Relaxed structures: Hf2Nb2CN2

Films of Hf2Nb2CN2 with (100) faces were cut to different thicknesses. Each has the bulk's composition, and bare surfaces. Indices refer to the conventional cell of the ordered crystal (Imm2). On the tetragonal axes of the simpler crystal in which Nb and Hf aren't told apart, (100) is of the type {100}. The in-plane lattice was held at the bulk's, and all atoms relaxed.

The (100) surface of Hf2Nb2CN2 (Imm2), 4.4 Å film, relaxed in r2SCAN:
14
Lattice="4.5228 0 0 0 8.9527 0 0 0 15.2066" pbc="T T F"
C 0 6.804 6.202
N 2.262 4.493 6.279
N 0 2.191 6.491
Hf 0 4.426 6.473
Hf 2.262 6.597 6.497
Nb 2.262 2.381 6.748
Nb 0 8.919 6.7
Nb 2.262 4.443 8.507
Nb 0 6.857 8.459
Hf 0 2.121 8.709
N 2.262 6.667 8.716
Hf 2.262 8.902 8.733
N 0 0.017 8.928
C 2.262 2.328 9.005

The (100) surface of Hf2Nb2CN2 (Imm2), 4.4 Å film, relaxed in PBEsol:
14
Lattice="4.4901 0 0 0 8.9099 0 0 0 15.2066" pbc="T T F"
N 2.245 4.45 6.315
C 0 6.785 6.259
N 0 2.17 6.476
Hf 0 4.404 6.497
Hf 2.245 6.57 6.513
Nb 0 0.007 6.7
Nb 2.245 2.344 6.723
Nb 2.245 4.462 8.507
Nb 0 6.799 8.484
Hf 0 2.115 8.693
N 2.245 6.625 8.73
Hf 2.245 8.859 8.71
C 2.245 2.33 8.948
N 0 8.904 8.892

The (100) surface of Hf2Nb2CN2 (Imm2), 6.6 Å film, relaxed in r2SCAN:
21
Lattice="4.5228 0 0 0 8.9527 0 0 0 17.4131" pbc="T T F"
C 0 6.794 6.276
N 0 2.212 6.383
N 2.262 4.494 6.359
Hf 0 4.473 6.55
Hf 2.262 6.594 6.566
Nb 2.262 2.382 6.679
Nb 0 8.932 6.67
N 0 0.009 8.707
Hf 0 2.227 8.707
C 2.262 2.214 8.707
Nb 2.262 4.478 8.707
Nb 0 6.713 8.707
N 2.262 6.667 8.707
Hf 2.262 8.889 8.707
Nb 2.262 2.382 10.734
Nb 0 8.932 10.743
Hf 2.262 6.594 10.847
Hf 0 4.473 10.863
N 0 2.212 11.03
N 2.262 4.494 11.054
C 0 6.794 11.137

The (100) surface of Hf2Nb2CN2 (Imm2), 6.6 Å film, relaxed in PBEsol:
21
Lattice="4.4901 0 0 0 8.9099 0 0 0 17.4131" pbc="T T F"
C 0 6.761 6.314
N 0 2.192 6.385
N 2.245 4.465 6.388
Hf 0 4.442 6.573
Hf 2.245 6.56 6.583
Nb 2.245 2.369 6.681
Nb 0 8.9 6.684
N 0 0.004 8.707
Hf 0 2.201 8.707
C 2.245 2.219 8.707
Nb 2.245 4.458 8.707
N 2.245 6.632 8.707
Nb 0 6.716 8.707
Hf 2.245 8.86 8.707
Nb 2.245 2.369 10.732
Nb 0 8.9 10.729
Hf 0 4.442 10.841
Hf 2.245 6.56 10.83
N 0 2.192 11.028
N 2.245 4.465 11.025
C 0 6.761 11.1

The (100) surface of Hf2Nb2CN2 (Imm2), 8.8 Å film, relaxed in r2SCAN:
28
Lattice="4.5228 0 0 0 8.9527 0 0 0 19.6197" pbc="T T F"
C 0 6.824 6.272
N 0 2.219 6.409
N 2.262 4.507 6.361
Hf 0 4.459 6.533
Hf 2.262 6.61 6.536
Nb 0 0.011 6.616
Nb 2.262 2.38 6.693
N 0 0.018 8.714
Hf 0 2.172 8.749
C 2.262 2.206 8.746
Nb 2.262 4.458 8.691
N 2.262 6.661 8.67
Nb 0 6.764 8.707
Hf 2.262 8.903 8.664
N 0 2.185 10.95
Nb 2.262 2.287 10.913
N 2.262 4.494 10.906
Hf 2.262 6.649 10.871
C 0 6.682 10.874
Nb 0 8.934 10.929
Hf 0 4.427 10.956
Nb 0 6.856 12.927
Nb 2.262 4.488 13.004
Hf 0 2.133 13.083
Hf 2.262 8.935 13.087
N 2.262 6.696 13.211
N 0 0.031 13.258
C 2.262 2.348 13.348

The (100) surface of Hf2Nb2CN2 (Imm2), 8.8 Å film, relaxed in PBEsol:
28
Lattice="4.4901 0 0 0 8.9099 0 0 0 19.6197" pbc="T T F"
C 0 6.786 6.313
N 0 2.199 6.416
N 2.246 4.475 6.404
Nb 0 0.015 6.644
Hf 0 4.432 6.555
Hf 2.246 6.574 6.562
Nb 2.246 2.368 6.699
N 0 0.01 8.728
Hf 0 2.157 8.747
C 2.246 2.209 8.746
Nb 2.246 4.439 8.71
N 2.246 6.628 8.679
Nb 0 6.752 8.712
Hf 2.246 8.869 8.681
N 0 2.173 10.94
Nb 2.246 2.297 10.907
Hf 0 4.414 10.939
N 2.246 4.465 10.892
Hf 2.246 6.612 10.872
C 0 6.664 10.874
Nb 0 8.894 10.91
Nb 0 6.823 12.92
Nb 2.246 4.47 12.975
Hf 0 2.119 13.058
Hf 2.246 8.887 13.065
N 0 0.02 13.216
N 2.246 6.654 13.204
C 2.246 2.331 13.307
